Relaxed structures: Si7C2Ge5

In Si7C2Ge5, one Si atom in 21 (site 4 of 4) was replaced by Ga or Sn. All runs used one cell of 42 atoms, in which the atoms and the lattice relaxed.

Si7C2Ge5 (C2), relaxed in r2SCANh:
{"group": "C2", "cell": {"a": 11.531, "b": 5.205, "c": 8.156, "beta": 98.82}, "sites": [["C", "4c", 0.0658, 0.1765, 0.2023], ["Ge", "2b", 0, 0.6761, 0.5], ["Ge", "4c", 0.1414, 0.6772, 0.9408], ["Ge", "4c", 0.2124, 0.1788, 0.6413], ["Si", "2a", 0, 0.3663, 0], ["Si", "4c", 0.0548, 0.9578, 0.7318], ["Si", "4c", 0.1341, 0.3893, 0.3905], ["Si", "4c", 0.197, 0.9743, 0.1578]]}

Ga substituting for Si (site 4 of 4) in Si7C2Ge5 (C2), 1 in 21, relaxed in r2SCAN:
42
Lattice="4.5913 -2.6214 8.0478 -1.2059 5.2322 8.0773 -5.7945 -7.8517 0.0355" pbc="T T T"
C -5.29 -6.925 1.664
Si -0.965 -0.211 2.176
Ge -2.887 -4.306 2.872
Si -4.714 -5.803 3.175
Ge -0.605 -1.702 4.037
Si -2.294 -8.424 4.93
Si -2.304 -3.2 4.894
Ge -4.13 -6.928 5.193
Ge -4.086 -1.681 5.255
Si -0.276 -5.442 5.874
Si -0.253 -0.225 5.917
C -1.773 -4.374 6.315
C -1.729 0.917 6.463
Si -3.303 -5.381 6.794
Si 2.5 -2.734 6.792
Si -3.303 -0.116 6.869
Ge 0.486 -6.914 7.564
Ge -5.283 -4.309 7.618
Ge 0.525 -1.682 7.588
Si -1.21 -8.546 8.077
Ga -1.201 -3.33 8.082
Si -1.201 1.924 8.085
Ge 2.878 -4.308 8.539
Ge -2.9 -6.906 8.579
Ge -2.932 -1.697 8.594
Si 0.888 -5.374 9.336
Si 0.906 -0.126 9.33
Si -4.918 -2.731 9.37
C -0.674 0.919 9.71
C -0.633 -4.381 9.838
Si -2.136 -5.452 10.276
Si -2.152 -0.211 10.256
Ge -4.09 -4.3 10.971
Ge 1.692 -1.683 10.96
Si -0.112 2.041 11.23
Si -0.098 -3.219 11.266
Ge -1.823 -6.949 12.136
Ge -1.789 -1.73 12.103
Si 2.296 -0.589 12.995
Ge 0.48 0.93 13.257
Si -1.448 -5.449 13.99
C -2.923 -4.314 14.518

Ga substituting for Si (site 4 of 4) in Si7C2Ge5 (C2), 1 in 21, relaxed in PBEsol:
42
Lattice="4.571 -2.6204 8.0215 -1.211 5.2321 8.0574 -5.7763 -7.8484 0.0398" pbc="T T T"
C -5.282 -6.917 1.657
Si -0.962 -0.209 2.161
Ge -2.878 -4.303 2.871
Si -4.709 -5.803 3.155
Ge -0.606 -1.698 4.026
Si -2.287 -8.426 4.93
Si -2.298 -3.201 4.893
Ge -4.124 -6.925 5.176
Ge -4.077 -1.674 5.244
Si -0.28 -5.445 5.863
Si -0.262 -0.226 5.912
C -1.764 -4.369 6.307
C -1.722 0.92 6.455
Si -3.299 -5.368 6.769
Si 2.489 -2.718 6.761
Si -3.297 -0.102 6.85
Ge 0.477 -6.915 7.556
Ge -5.273 -4.308 7.618
Ge 0.511 -1.688 7.585
Si -1.213 -8.554 8.054
Ga -1.205 -3.353 8.059
Si -1.205 1.916 8.066
Ge -2.899 -6.908 8.542
Ge 2.864 -4.309 8.496
Ge -2.923 -1.704 8.557
Si 0.878 -5.363 9.314
Si 0.891 -0.112 9.314
Si -4.914 -2.714 9.357
C -0.688 0.924 9.68
C -0.645 -4.375 9.804
Si -2.139 -5.451 10.24
Si -2.153 -0.211 10.22
Ge -4.088 -4.294 10.948
Ge 1.678 -1.679 10.934
Si -0.112 -3.22 11.226
Si -0.129 2.036 11.187
Ge -1.83 -6.944 12.105
Ge -1.793 -1.726 12.07
Si 2.283 -0.593 12.973
Ge 0.468 0.932 13.218
Si -1.457 -5.445 13.961
C -2.919 -4.307 14.486

Ga substituting for Si (site 4 of 4) in Si7C2Ge5 (C2), 1 in 21, relaxed in HSE06:
42
Lattice="4.5808 -2.6277 8.0333 -1.2092 5.2397 8.0645 -5.7871 -7.8653 0.0405" pbc="T T T"
C -5.29 -6.936 1.662
Si -0.962 -0.21 2.168
Ge -2.887 -4.311 2.863
Si -4.711 -5.819 3.165
Ge -0.605 -1.703 4.029
Si -2.291 -8.445 4.936
Si -2.299 -3.207 4.895
Ge -4.129 -6.946 5.185
Ge -4.083 -1.687 5.255
Si -0.284 -5.449 5.871
Si -0.26 -0.225 5.915
C -1.777 -4.384 6.3
C -1.728 0.92 6.457
Si -3.3 -5.388 6.781
Si 2.498 -2.732 6.774
Si -3.296 -0.106 6.865
Ge 0.475 -6.93 7.557
Ge -5.281 -4.321 7.617
Ge 0.519 -1.687 7.582
Si -1.214 -8.572 8.068
Ga -1.201 -3.352 8.077
Si -1.204 1.92 8.074
Ge 2.871 -4.315 8.516
Ge -2.9 -6.921 8.563
Ge -2.937 -1.706 8.579
Si 0.881 -5.377 9.323
Si 0.897 -0.12 9.32
Si -4.925 -2.73 9.366
C -0.682 0.921 9.69
C -0.64 -4.395 9.825
Si -2.148 -0.205 10.242
Si -2.136 -5.466 10.261
Ge 1.682 -1.687 10.944
Ge -4.091 -4.308 10.956
Si -0.103 -3.233 11.245
Si -0.121 2.037 11.203
Ge -1.829 -6.965 12.122
Ge -1.792 -1.739 12.08
Si 2.288 -0.599 12.983
Ge 0.473 0.928 13.232
Si -1.458 -5.46 13.977
C -2.924 -4.322 14.5

Sn substituting for Si (site 4 of 4) in Si7C2Ge5 (C2), 1 in 21, relaxed in r2SCAN:
42
Lattice="4.6141 -2.6202 8.1262 -1.1909 5.2416 8.1481 -5.805 -7.8618 0.0211" pbc="T T T"
C -5.304 -6.943 1.664
Si -0.973 -0.218 2.194
Ge -2.893 -4.326 2.906
Si -4.718 -5.825 3.18
Ge -0.616 -1.705 4.068
Si -2.317 -3.219 4.901
Si -2.283 -8.449 4.963
Ge -4.125 -6.945 5.197
Ge -4.076 -1.684 5.294
Si -0.255 -5.492 5.892
Si -0.253 -0.207 5.932
C -1.78 -4.419 6.303
C -1.723 0.932 6.515
Si -3.317 -5.418 6.819
Si 2.546 -2.758 6.84
Si -3.318 -0.09 6.88
Ge 0.48 -6.897 7.634
Ge 0.655 -1.555 7.625
Ge -5.279 -4.311 7.674
Si -1.194 -8.565 8.14
Sn -1.191 -3.277 8.146
Si -1.189 1.928 8.156
Ge -2.871 -6.898 8.643
Ge 2.899 -4.304 8.622
Ge -3.032 -1.562 8.688
Si 0.929 -5.414 9.437
Si -4.928 -2.763 9.455
Si 0.942 -0.09 9.453
C -0.661 0.935 9.801
C -0.594 -4.419 9.987
Si -2.124 -5.491 10.39
Si -2.128 -0.213 10.372
Ge -4.072 -4.306 11.075
Ge 1.715 -1.676 11.072
Si -0.095 2.053 11.327
Si -0.057 -3.233 11.401
Ge -1.791 -6.965 12.248
Ge -1.761 -1.74 12.2
Si 2.324 -0.577 13.114
Ge 0.501 0.944 13.365
Si -1.412 -5.464 14.108
C -2.887 -4.319 14.637

Sn substituting for Si (site 4 of 4) in Si7C2Ge5 (C2), 1 in 21, relaxed in PBEsol:
42
Lattice="4.5967 -2.6173 8.1029 -1.195 5.2362 8.1296 -5.7919 -7.8537 0.0258" pbc="T T T"
C -5.301 -6.935 1.657
Si -0.972 -0.216 2.181
Ge -2.887 -4.325 2.901
Si -4.715 -5.825 3.159
Ge -0.62 -1.703 4.058
Si -2.315 -3.22 4.898
Si -2.279 -8.446 4.967
Ge -4.125 -6.94 5.18
Ge -4.071 -1.681 5.286
Si -0.262 -5.487 5.884
Si -0.264 -0.207 5.926
C -1.777 -4.412 6.294
C -1.718 0.934 6.509
Si -3.316 -5.403 6.795
Si 2.537 -2.747 6.811
Si -3.317 -0.072 6.857
Ge 0.467 -6.893 7.629
Ge 0.654 -1.551 7.622
Ge -5.273 -4.312 7.674
Si -1.199 -8.57 8.121
Sn -1.195 -3.28 8.127
Si -1.192 1.915 8.139
Ge -2.87 -6.894 8.608
Ge 2.886 -4.304 8.584
Ge -3.037 -1.558 8.657
Si 0.919 -5.398 9.418
Si -4.928 -2.752 9.447
Si 0.934 -0.073 9.446
C -0.673 0.937 9.773
C -0.605 -4.412 9.958
Si -2.124 -0.213 10.343
Si -2.125 -5.486 10.358
Ge -4.068 -4.303 11.056
Ge 1.703 -1.672 11.051
Si -0.109 2.048 11.288
Si -0.066 -3.235 11.366
Ge -1.796 -6.959 12.221
Ge -1.766 -1.742 12.172
Si 2.313 -0.581 13.096
Ge 0.486 0.942 13.328
Si -1.422 -5.458 14.084
C -2.886 -4.313 14.609

Sn substituting for Si (site 4 of 4) in Si7C2Ge5 (C2), 1 in 21, relaxed in r2SCANh:
42
Lattice="4.6049 -2.6151 8.1099 -1.1887 5.2315 8.1319 -5.7935 -7.8465 0.021" pbc="T T T"
C -5.293 -6.929 1.661
Si -0.97 -0.217 2.19
Ge -2.887 -4.317 2.901
Si -4.709 -5.814 3.174
Ge -0.614 -1.701 4.06
Si -2.312 -3.212 4.892
Si -2.278 -8.432 4.953
Ge -4.117 -6.931 5.187
Ge -4.068 -1.68 5.283
Si -0.254 -5.481 5.881
Si -0.253 -0.207 5.92
C -1.776 -4.408 6.295
C -1.719 0.931 6.501
Si -3.309 -5.407 6.807
Si 2.54 -2.753 6.827
Si -3.311 -0.091 6.867
Ge 0.48 -6.884 7.619
Ge 0.652 -1.554 7.609
Ge -5.268 -4.303 7.658
Si -1.192 -8.549 8.124
Sn -1.188 -3.271 8.13
Si -1.187 1.924 8.139
Ge -2.866 -6.885 8.626
Ge 2.893 -4.296 8.606
Ge -3.024 -1.56 8.671
Si 0.926 -5.403 9.418
Si -4.918 -2.758 9.436
Si 0.939 -0.091 9.434
C -0.659 0.934 9.781
C -0.594 -4.408 9.963
Si -2.12 -5.48 10.369
Si -2.124 -0.212 10.351
Ge 1.711 -1.672 11.049
Ge -4.064 -4.297 11.053
Si -0.096 2.049 11.305
Si -0.058 -3.227 11.377
Ge -1.787 -6.95 12.224
Ge -1.758 -1.736 12.176
Si 2.32 -0.576 13.087
Ge 0.5 0.942 13.338
Si -1.41 -5.453 14.08
C -2.882 -4.31 14.608

Sn substituting for Si (site 4 of 4) in Si7C2Ge5 (C2), 1 in 21, relaxed in HSE06:
42
Lattice="4.6072 -2.62 8.1168 -1.1931 5.2413 8.141 -5.8 -7.861 0.0232" pbc="T T T"
C -5.302 -6.942 1.661
Si -0.969 -0.215 2.188
Ge -2.89 -4.326 2.905
Si -4.718 -5.83 3.169
Ge -0.618 -1.704 4.064
Si -2.315 -3.223 4.905
Si -2.281 -8.452 4.968
Ge -4.125 -6.945 5.191
Ge -4.075 -1.683 5.29
Si -0.26 -5.489 5.891
Si -0.26 -0.204 5.931
C -1.778 -4.414 6.306
C -1.722 0.934 6.513
Si -3.313 -5.412 6.809
Si 2.544 -2.753 6.828
Si -3.315 -0.083 6.871
Ge 0.476 -6.898 7.632
Ge 0.651 -1.556 7.623
Ge -5.277 -4.312 7.674
Si -1.196 -8.573 8.133
Sn -1.193 -3.284 8.139
Si -1.191 1.92 8.149
Ge -2.872 -6.899 8.63
Ge 2.894 -4.305 8.608
Ge -3.031 -1.563 8.677
Si 0.921 -5.408 9.431
Si 0.935 -0.084 9.449
Si -4.931 -2.758 9.452
C -0.665 0.936 9.789
C -0.6 -4.415 9.969
Si -2.122 -5.488 10.376
Si -2.125 -0.21 10.359
Ge -4.072 -4.306 11.068
Ge 1.71 -1.675 11.063
Si -0.102 2.049 11.309
Si -0.063 -3.237 11.383
Ge -1.793 -6.964 12.237
Ge -1.764 -1.74 12.19
Si 2.32 -0.581 13.109
Ge 0.495 0.943 13.35
Si -1.42 -5.461 14.1
C -2.889 -4.318 14.627
